Relaxed structures: Cd2Zn3S3Se2

A uniaxial stress strained Cd2Zn3S3Se2 along [0001]. Positive strain is tensile. Indices refer to the conventional cell of the ordered crystal (R3m). The atoms and the rest of the lattice relaxed, so that the only stress is the imposed one.

Cd2Zn3S3Se2 (R3m), relaxed in r2SCAN (VASP):
{"group": "R3m", "cell": {"a": 4.018, "c": 49.605}, "sites": [["Cd", "3a", 0, 0, 0.2645], ["Cd", "3a", 0, 0, 0.7339], ["S", "3a", 0, 0, 0.0477], ["S", "3a", 0, 0, 0.5177], ["S", "3a", 0, 0, 0.9116], ["Se", "3a", 0, 0, 0.3177], ["Se", "3a", 0, 0, 0.7871], ["Zn", "3a", 0, 0, 0.001], ["Zn", "3a", 0, 0, 0.4707], ["Zn", "3a", 0, 0, 0.8647]]}

Cd2Zn3S3Se2 (R3m), relaxed in LDA (SIESTA):
{"group": "R3m", "cell": {"a": 3.968, "c": 48.915}, "sites": [["Cd", "3a", 0, 0, 0.2664], ["Cd", "3a", 0, 0, 0.7358], ["S", "3a", 0, 0, 0.0881], ["S", "3a", 0, 0, 0.482], ["S", "3a", 0, 0, 0.9519], ["Se", "3a", 0, 0, 0.2132], ["Se", "3a", 0, 0, 0.6825], ["Zn", "3a", 0, 0, 0.1352], ["Zn", "3a", 0, 0, 0.5293], ["Zn", "3a", 0, 0, 0.9989]]}

Cd2Zn3S3Se2 (R3m), -3% uniaxial strain along [0001], relaxed in r2SCAN (VASP):
{"group": "R3m", "cell": {"a": 4.056, "c": 48.117}, "sites": [["Cd", "3a", 0, 0, 0.2668], ["Cd", "3a", 0, 0, 0.7362], ["S", "3a", 0, 0, 0.0878], ["S", "3a", 0, 0, 0.4817], ["S", "3a", 0, 0, 0.9517], ["Se", "3a", 0, 0, 0.2124], ["Se", "3a", 0, 0, 0.6817], ["Zn", "3a", 0, 0, 0.1357], ["Zn", "3a", 0, 0, 0.5298], ["Zn", "3a", 0, 0, 0.9995]]}

Cd2Zn3S3Se2 (R3m), -3% uniaxial strain along [0001], relaxed in PBEsol (Quantum ESPRESSO):
{"group": "R3m", "cell": {"a": 4.027, "c": 47.763}, "sites": [["Cd", "3a", 0, 0, 0.2668], ["Cd", "3a", 0, 0, 0.7362], ["S", "3a", 0, 0, 0.0878], ["S", "3a", 0, 0, 0.4816], ["S", "3a", 0, 0, 0.9516], ["Se", "3a", 0, 0, 0.2124], ["Se", "3a", 0, 0, 0.6818], ["Zn", "3a", 0, 0, 0.1358], ["Zn", "3a", 0, 0, 0.5298], ["Zn", "3a", 0, 0, 0.9996]]}

Cd2Zn3S3Se2 (R3m), -3% uniaxial strain along [0001], relaxed in LDA (SIESTA):
{"group": "R3m", "cell": {"a": 4.007, "c": 47.447}, "sites": [["Cd", "3a", 0, 0, 0.2635], ["Cd", "3a", 0, 0, 0.7329], ["S", "3a", 0, 0, 0.0486], ["S", "3a", 0, 0, 0.5187], ["S", "3a", 0, 0, 0.9125], ["Se", "3a", 0, 0, 0.318], ["Se", "3a", 0, 0, 0.7873], ["Zn", "3a", 0, 0, 0.0005], ["Zn", "3a", 0, 0, 0.4703], ["Zn", "3a", 0, 0, 0.8643]]}

Cd2Zn3S3Se2 (R3m), -1.5% uniaxial strain along [0001], relaxed in r2SCAN (VASP):
{"group": "R3m", "cell": {"a": 4.037, "c": 48.861}, "sites": [["Cd", "3a", 0, 0, 0.2664], ["Cd", "3a", 0, 0, 0.7358], ["S", "3a", 0, 0, 0.0881], ["S", "3a", 0, 0, 0.482], ["S", "3a", 0, 0, 0.9521], ["Se", "3a", 0, 0, 0.2126], ["Se", "3a", 0, 0, 0.682], ["Zn", "3a", 0, 0, 0.1354], ["Zn", "3a", 0, 0, 0.5295], ["Zn", "3a", 0, 0, 0.9994]]}

Cd2Zn3S3Se2 (R3m), -1.5% uniaxial strain along [0001], relaxed in PBEsol (Quantum ESPRESSO):
{"group": "R3m", "cell": {"a": 4.009, "c": 48.501}, "sites": [["Cd", "3a", 0, 0, 0.2665], ["Cd", "3a", 0, 0, 0.7359], ["S", "3a", 0, 0, 0.088], ["S", "3a", 0, 0, 0.4819], ["S", "3a", 0, 0, 0.9519], ["Se", "3a", 0, 0, 0.2127], ["Se", "3a", 0, 0, 0.6821], ["Zn", "3a", 0, 0, 0.1355], ["Zn", "3a", 0, 0, 0.5295], ["Zn", "3a", 0, 0, 0.9993]]}

Cd2Zn3S3Se2 (R3m), -1.5% uniaxial strain along [0001], relaxed in LDA (SIESTA):
{"group": "R3m", "cell": {"a": 3.987, "c": 48.181}, "sites": [["Cd", "3a", 0, 0, 0.2667], ["Cd", "3a", 0, 0, 0.7361], ["S", "3a", 0, 0, 0.0878], ["S", "3a", 0, 0, 0.4817], ["S", "3a", 0, 0, 0.9516], ["Se", "3a", 0, 0, 0.2129], ["Se", "3a", 0, 0, 0.6823], ["Zn", "3a", 0, 0, 0.1355], ["Zn", "3a", 0, 0, 0.5295], ["Zn", "3a", 0, 0, 0.9992]]}

Cd2Zn3S3Se2 (R3m), +1.5% uniaxial strain along [0001], relaxed in r2SCAN (VASP):
{"group": "R3m", "cell": {"a": 4.001, "c": 50.35}, "sites": [["Cd", "3a", 0, 0, 0.2658], ["Cd", "3a", 0, 0, 0.7353], ["S", "3a", 0, 0, 0.0887], ["S", "3a", 0, 0, 0.4825], ["S", "3a", 0, 0, 0.9525], ["Se", "3a", 0, 0, 0.213], ["Se", "3a", 0, 0, 0.6825], ["Zn", "3a", 0, 0, 0.1351], ["Zn", "3a", 0, 0, 0.5291], ["Zn", "3a", 0, 0, 0.9988]]}

Cd2Zn3S3Se2 (R3m), +1.5% uniaxial strain along [0001], relaxed in PBEsol (Quantum ESPRESSO):
{"group": "R3m", "cell": {"a": 3.972, "c": 49.978}, "sites": [["Cd", "3a", 0, 0, 0.2647], ["Cd", "3a", 0, 0, 0.7342], ["S", "3a", 0, 0, 0.0475], ["S", "3a", 0, 0, 0.5176], ["S", "3a", 0, 0, 0.9114], ["Se", "3a", 0, 0, 0.3174], ["Se", "3a", 0, 0, 0.7869], ["Zn", "3a", 0, 0, 0.0012], ["Zn", "3a", 0, 0, 0.4709], ["Zn", "3a", 0, 0, 0.8649]]}

Cd2Zn3S3Se2 (R3m), +1.5% uniaxial strain along [0001], relaxed in LDA (SIESTA):
{"group": "R3m", "cell": {"a": 3.95, "c": 49.648}, "sites": [["Cd", "3a", 0, 0, 0.2661], ["Cd", "3a", 0, 0, 0.7355], ["S", "3a", 0, 0, 0.0883], ["S", "3a", 0, 0, 0.4823], ["S", "3a", 0, 0, 0.9522], ["Se", "3a", 0, 0, 0.2134], ["Se", "3a", 0, 0, 0.6828], ["Zn", "3a", 0, 0, 0.135], ["Zn", "3a", 0, 0, 0.5291], ["Zn", "3a", 0, 0, 0.9987]]}

Cd2Zn3S3Se2 (R3m), +3% uniaxial strain along [0001], relaxed in r2SCAN (VASP):
{"group": "R3m", "cell": {"a": 3.985, "c": 51.094}, "sites": [["Cd", "3a", 0, 0, 0.2656], ["Cd", "3a", 0, 0, 0.7351], ["S", "3a", 0, 0, 0.0889], ["S", "3a", 0, 0, 0.4828], ["S", "3a", 0, 0, 0.9527], ["Se", "3a", 0, 0, 0.2132], ["Se", "3a", 0, 0, 0.6827], ["Zn", "3a", 0, 0, 0.1348], ["Zn", "3a", 0, 0, 0.5289], ["Zn", "3a", 0, 0, 0.9986]]}

Cd2Zn3S3Se2 (R3m), +3% uniaxial strain along [0001], relaxed in PBEsol (Quantum ESPRESSO):
{"group": "R3m", "cell": {"a": 3.956, "c": 50.717}, "sites": [["Cd", "3a", 0, 0, 0.2649], ["Cd", "3a", 0, 0, 0.7344], ["S", "3a", 0, 0, 0.0473], ["S", "3a", 0, 0, 0.5173], ["S", "3a", 0, 0, 0.9112], ["Se", "3a", 0, 0, 0.3172], ["Se", "3a", 0, 0, 0.7867], ["Zn", "3a", 0, 0, 0.0014], ["Zn", "3a", 0, 0, 0.4711], ["Zn", "3a", 0, 0, 0.8651]]}

Cd2Zn3S3Se2 (R3m), +3% uniaxial strain along [0001], relaxed in LDA (SIESTA):
{"group": "R3m", "cell": {"a": 3.932, "c": 50.382}, "sites": [["Cd", "3a", 0, 0, 0.2658], ["Cd", "3a", 0, 0, 0.7353], ["S", "3a", 0, 0, 0.0886], ["S", "3a", 0, 0, 0.4826], ["S", "3a", 0, 0, 0.9524], ["Se", "3a", 0, 0, 0.2136], ["Se", "3a", 0, 0, 0.683], ["Zn", "3a", 0, 0, 0.1348], ["Zn", "3a", 0, 0, 0.5289], ["Zn", "3a", 0, 0, 0.9984]]}

Cd2Zn3S3Se2 (R3m), +3% uniaxial strain along [0001], other dimensions held, relaxed in r2SCAN (VASP):
{"group": "R3m", "cell": {"a": 4.018, "c": 51.094}, "sites": [["Cd", "3a", 0, 0, 0.2647], ["Cd", "3a", 0, 0, 0.7342], ["S", "3a", 0, 0, 0.0474], ["S", "3a", 0, 0, 0.5173], ["S", "3a", 0, 0, 0.9113], ["Se", "3a", 0, 0, 0.3174], ["Se", "3a", 0, 0, 0.7869], ["Zn", "3a", 0, 0, 0.0014], ["Zn", "3a", 0, 0, 0.471], ["Zn", "3a", 0, 0, 0.8651]]}

Cd2Zn3S3Se2 (R3m), +3% uniaxial strain along [0001], other dimensions held, relaxed in PBEsol (Quantum ESPRESSO):
{"group": "R3m", "cell": {"a": 3.992, "c": 50.717}, "sites": [["Cd", "3a", 0, 0, 0.2659], ["Cd", "3a", 0, 0, 0.7352], ["S", "3a", 0, 0, 0.0886], ["S", "3a", 0, 0, 0.4826], ["S", "3a", 0, 0, 0.9526], ["Se", "3a", 0, 0, 0.2132], ["Se", "3a", 0, 0, 0.6826], ["Zn", "3a", 0, 0, 0.1349], ["Zn", "3a", 0, 0, 0.529], ["Zn", "3a", 0, 0, 0.9987]]}

Cd2Zn3S3Se2 (R3m), +3% uniaxial strain along [0001], other dimensions held, relaxed in LDA (SIESTA):
{"group": "R3m", "cell": {"a": 3.968, "c": 50.382}, "sites": [["Cd", "3a", 0, 0, 0.2645], ["Cd", "3a", 0, 0, 0.734], ["S", "3a", 0, 0, 0.0478], ["S", "3a", 0, 0, 0.5175], ["S", "3a", 0, 0, 0.9116], ["Se", "3a", 0, 0, 0.3172], ["Se", "3a", 0, 0, 0.7865], ["Zn", "3a", 0, 0, 0.0015], ["Zn", "3a", 0, 0, 0.471], ["Zn", "3a", 0, 0, 0.8651]]}
